SiSb4Se7 (P-3m1)

This crystal was derived from SiSb4Te7 (P-3m1) by replacing Te by Se.

We optimised the atoms and lattice with plane-wave r2SCAN+rVV10 in VASP, keeping the symmetry. We then ran the hybrid HSE06 (VASP) and LDA (Quantum ESPRESSO) on the result. For comparison we relaxed it with rev-vdW-DF2 (VASP).

Computing times, on virtual CPUs of a shared AMD EPYC server
Method | k-points | One run
r2SCAN+rVV10 (VASP) | 9×9×2 | not given
rev-vdW-DF2 (VASP) | 9×9×2 | not given
LDA (Quantum ESPRESSO) | 9×9×2 | 5.7 min on 2 CPUs
r2SCAN (VASP) | 9×9×2 | not given
HSE06 (VASP) | 8×8×2 | not given
PBEsol0 (VASP) | 5×5×1 | not given
G0W0@HSE06 (VASP) | 4×4×1 | not given
evGW@r2SCAN (VASP) | 3×3×1 | not given
One run is the wall time to compute the 12-atom cell from scratch, at fixed geometry with those k-points, plus any analysis of its bands, orbitals and charges, which differs between methods. HSE06 (VASP) takes its exact exchange from every second k-point along each axis.

Spin-orbit coupling is left out of the properties listed below, though the crystal holds Sb.

data_SiSb4Se7
_symmetry_space_group_name_H-M 'P-3m1'
_symmetry_Int_Tables_number 164
_cell_length_a 3.998
_cell_length_b 3.998
_cell_length_c 22.539
_cell_angle_alpha 90
_cell_angle_beta 90
_cell_angle_gamma 120
loop_
_atom_site_label
_atom_site_fract_x
_atom_site_fract_y
_atom_site_fract_z
Si1 0 0 0
Sb1 0.3333 0.6667 0.1519
Sb2 0.3333 0.6667 0.4161
Se1 0 0 0.5
Se2 0 0 0.2211
Se3 0.6667 0.3333 0.3468
Se4 0.6667 0.3333 0.0664

Si has 6 Se at 2.75 Å; Sb has 6 Se at 2.79 to 3.01 Å.

Property | Method and value
Band gap (eV) | r2SCAN+rVV10 gives 0.18, HSE06 gives 0.38, rev-vdW-DF2 gives 0.00, LDA gives 0.00
Formation energy (eV/atom) | r2SCAN+rVV10 gives −0.205, rev-vdW-DF2 gives −0.220
Volume per atom (Å³) | r2SCAN+rVV10 gives 25.99, rev-vdW-DF2 gives 25.96
Bulk modulus (GPa) | r2SCAN+rVV10 gives 38, rev-vdW-DF2 gives 39
Shear modulus (GPa) | r2SCAN+rVV10 gives 25, rev-vdW-DF2 gives 26

The r2SCAN+rVV10 gap is so narrow that the bands may be crossed or inverted.